Orthorhombic ZnGa3Si4 from first principles

This crystal was derived from ZnGa3Al4 (Imm2) by replacing Al by Si.

The geometry is from PBEsol (our DFT code, 420 eV cutoff) under symmetry constraints. Single-point runs followed with the hybrid HSE06 (our DFT code) and the hybrid HSEsol (our DFT code). Values from the machine-learned potential PET-OMAD-S follow a separate relaxation.

Computing times, on virtual CPUs of a shared AMD EPYC server
Method | k-points | One run
PBEsol (our DFT code) | 9×9×9 | 54 s on 1 CPU
r2SCAN (GPAW) | 9×9×9 | not given
v2-sregTM (VASP) | 9×9×9 | not given
HSE06 (our DFT code) | 7×7×7 | 53 s on 6 CPUs
HSEsol (our DFT code) | 7×7×7 | 59 s on 6 CPUs
PET-OMAD-S | n/a | under 1 s on 1 CPU
One run is the wall time to compute the 8-atom cell from scratch, at fixed geometry with those k-points, plus any analysis of its bands, orbitals and charges, which differs between methods.

A machine-learned potential finds that this structure, once disturbed, distorts and gains at least 39 meV per atom. HSE06 tends to make a metal's bands too wide and its moments too large, so a GGA is often nearer to measurement. HSEsol tends to make a metal's bands too wide and its moments too large, so a GGA is often nearer to measurement. HSEsol is HSE06's screened hybrid on PBEsol in place of PBE. The density of states is a broadened average over interpolated bands, and can be 20% or more from the value at the Fermi level itself.

The crystal is orthorhombic (Imm2). Its primitive cell in extended XYZ format, in Å:
8
Lattice="-2.6524 4.2262 2.9323 2.6524 -4.2262 2.9323 2.6524 4.2262 -2.9323" pbc="T T T"
Si 1.384 4.226 0.496
Si 1.268 0 3.428
Si 2.652 -1.672 2.128
Si 2.652 1.672 2.128
Zn 0 0 5.633
Ga 2.652 0 0.071
Ga 0 1.754 1.742
Ga 2.652 2.472 -1.19

Property | Method and value
Formation energy (eV/atom) | PBEsol gives 0.251, PET-OMAD-S gives 0.236
Volume per atom (Å³) | PBEsol gives 16.44, PET-OMAD-S gives 16.52
Density of states at E_F (states/eV per atom) | PBEsol gives 0.39, HSE06 gives 0.29, HSEsol gives 0.29
Highest phonon at Γ (cm⁻¹) | PBEsol gives 321, PET-OMAD-S gives 330

It has no band gap in PBEsol, and the states at the Fermi level are mainly Si p and Ga p. It has none in HSE06 or HSEsol either.

At 0 K, PBEsol finds it unstable against strain. In PBEsol it is unstable against its elements.